Ag2ZrF6 (P-31m)

Ag2ZrF6 was built from Na2ZrF6 (P-31m) by replacing Na by Li, then replacing Li by Ag.

How was it computed?
Structure relaxed by r2SCAN in our DFT code. Also run on that structure: G0W0@r2SCAN (VASP). Relaxed separately: PBEsol (our DFT code).

Computing times, on virtual CPUs of a shared AMD EPYC server
Method | k-points | One run
r2SCAN (our DFT code) | 5×5×4 | 21 s on 1 CPU
PBEsol (our DFT code) | 5×5×4 | 16 s on 1 CPU
r2SCAN+D3(BJ)-ATM (our DFT code) | 5×5×4 | 12 s on 1 CPU
MS0 (VASP) | 5×5×4 | not given
B1WC (VASP) | 3×3×3 | not given
HSE06 (our DFT code) | 3×3×3 | 36 s on 1 CPU
G0W0@r2SCAN (VASP) | 3×3×3 | not given
QSGW (VASP) | 2×2×2 | not given
G0W0+BSE (VASP) | 4×4×3 | not given
One run is the wall time to compute the 9-atom cell from scratch, at fixed geometry with those k-points, plus any analysis of its bands, orbitals and charges, which differs between methods. Semilocal runs correct the energies, forces and stresses of B1WC (VASP) and HSE06 (our DFT code) for a coarse k-mesh, and a single run's time leaves them out. The time of a method with +BSE in its name includes its semilocal bands and screening, but not the run whose gap it borrows.

The G0W0@r2SCAN gap is rough, as its basis and k-mesh aren't fully converged.

Where are the atoms?
data_Ag2ZrF6
_symmetry_space_group_name_H-M 'P-31m'
_symmetry_Int_Tables_number 162
_cell_length_a 5.583
_cell_length_b 5.583
_cell_length_c 5.245
_cell_angle_alpha 90
_cell_angle_beta 90
_cell_angle_gamma 120
loop_
_atom_site_label
_atom_site_fract_x
_atom_site_fract_y
_atom_site_fract_z
F1 0 0.2936 0.2752
Ag1 0.3333 0.6667 0
Zr1 0 0 0.5

Zr has 6 F at 2.02 Å; Ag has 6 F at 2.45 Å.

What is known of its stability?
At 0 K, r2SCAN finds no imaginary vibration at the zone centre, though PBEsol finds it unstable against strain.

What does the calculation predict?
Band gap (eV): r2SCAN gives 2.93, G0W0@r2SCAN gives 5.55, PBEsol gives 2.33
Formation energy (eV/atom): r2SCAN gives −2.762, PBEsol gives −2.458
Volume per atom (Å³): r2SCAN gives 15.73, PBEsol gives 15.56
Mean static permittivity: r2SCAN gives 8.5, PBEsol gives 9.6
Harmonic-mean electron mass (m_e): r2SCAN gives 0.642, PBEsol gives 0.631
Mean electronic permittivity: r2SCAN gives 2.63, PBEsol gives 2.89

In r2SCAN the gap is nearly direct; the valence edge is mainly Ag d; the conduction edge is mainly Ag s. QSGW tends to overestimate gaps. The self-consistent QSGW in the program VASP gives a band gap of 7.30 eV. Excitons were added by the Bethe-Salpeter equation (G0W0+BSE, in VASP), on r2SCAN bands moved rigidly to the gap of G0W0@r2SCAN. In tests, such excitons' binding energies lay 10 to 90% above those of published calculations. The ions are held still. In a polar crystal their screening weakens the real binding, at times severalfold if it is well under 1 eV. The equation's k-mesh and limited bands can put its refractive index 5% off, or 10% near the absorption edge. Too narrow a borrowed gap puts the excitons too low by as much, and an index too high. In G0W0+BSE, the lowest direct exciton's binding energy is 1.82 eV and the mean refractive index at 589 nm is 1.62. The binding energy counts from the smallest direct gap, and that exciton is dark or weak.